Relaxed structures: Cu2ZnSnSe4

In Cu2ZnSnSe4, every Sn atom was replaced by Ti, Zr or Pb. Each began in the structure of Cu2ZnSnSe4, and the atoms and the lattice relaxed within its symmetry.

Cu2ZnSnSe4 (I-42m), relaxed in r2SCAN (VASP):
{"group": "I-42m", "cell": {"a": 5.69, "c": 11.419}, "sites": [["Cu", "4d", 0, 0.5, 0.25], ["Se", "8i", 0.2412, 0.2412, 0.8658], ["Sn", "2b", 0, 0, 0.5], ["Zn", "2a", 0, 0, 0]]}

Cu2ZnSnSe4 (I-42m), relaxed in vdW-DF-cx (SIESTA):
{"group": "I-42m", "cell": {"a": 5.76, "c": 11.462}, "sites": [["Cu", "4d", 0, 0.5, 0.25], ["Se", "8i", 0.2389, 0.2389, 0.8641], ["Sn", "2b", 0, 0, 0.5], ["Zn", "2a", 0, 0, 0]]}

Cu2ZnTiSe4 (I-42m), relaxed in PBEsol (VASP):
{"group": "I-42m", "cell": {"a": 5.596, "c": 10.981}, "sites": [["Cu", "4d", 0, 0.5, 0.25], ["Se", "8i", 0.2469, 0.2469, 0.3713], ["Ti", "2b", 0, 0, 0.5], ["Zn", "2a", 0, 0, 0]]}

Cu2ZnTiSe4 (I-42m), relaxed in vdW-DF-cx (SIESTA):
{"group": "I-42m", "cell": {"a": 5.672, "c": 11.127}, "sites": [["Cu", "4d", 0, 0.5, 0.25], ["Se", "8i", 0.2453, 0.2453, 0.3727], ["Ti", "2b", 0, 0, 0.5], ["Zn", "2a", 0, 0, 0]]}

Cu2ZnZrSe4 (I-42m), relaxed in vdW-DF-cx (SIESTA):
{"group": "I-42m", "cell": {"a": 5.778, "c": 11.21}, "sites": [["Cu", "4d", 0, 0.5, 0.25], ["Se", "8i", 0.2444, 0.2444, 0.8684], ["Zn", "2a", 0, 0, 0], ["Zr", "2b", 0, 0, 0.5]]}

Cu2ZnPbSe4 (I-42m), relaxed in r2SCAN (VASP):
{"group": "I-42m", "cell": {"a": 5.788, "c": 11.428}, "sites": [["Cu", "4d", 0, 0.5, 0.25], ["Pb", "2b", 0, 0, 0.5], ["Se", "8i", 0.2292, 0.2292, 0.8604], ["Zn", "2a", 0, 0, 0]]}

Cu2ZnPbSe4 (I-42m), relaxed in PBEsol (VASP):
{"group": "I-42m", "cell": {"a": 5.752, "c": 11.338}, "sites": [["Cu", "4d", 0, 0.5, 0.25], ["Pb", "2b", 0, 0, 0.5], ["Se", "8i", 0.2284, 0.2284, 0.8591], ["Zn", "2a", 0, 0, 0]]}

Cu2ZnPbSe4 (I-42m), relaxed in vdW-DF-cx (SIESTA):
{"group": "I-42m", "cell": {"a": 5.868, "c": 11.42}, "sites": [["Cu", "4d", 0, 0.5, 0.25], ["Pb", "2b", 0, 0, 0.5], ["Se", "8i", 0.2275, 0.2275, 0.859], ["Zn", "2a", 0, 0, 0]]}
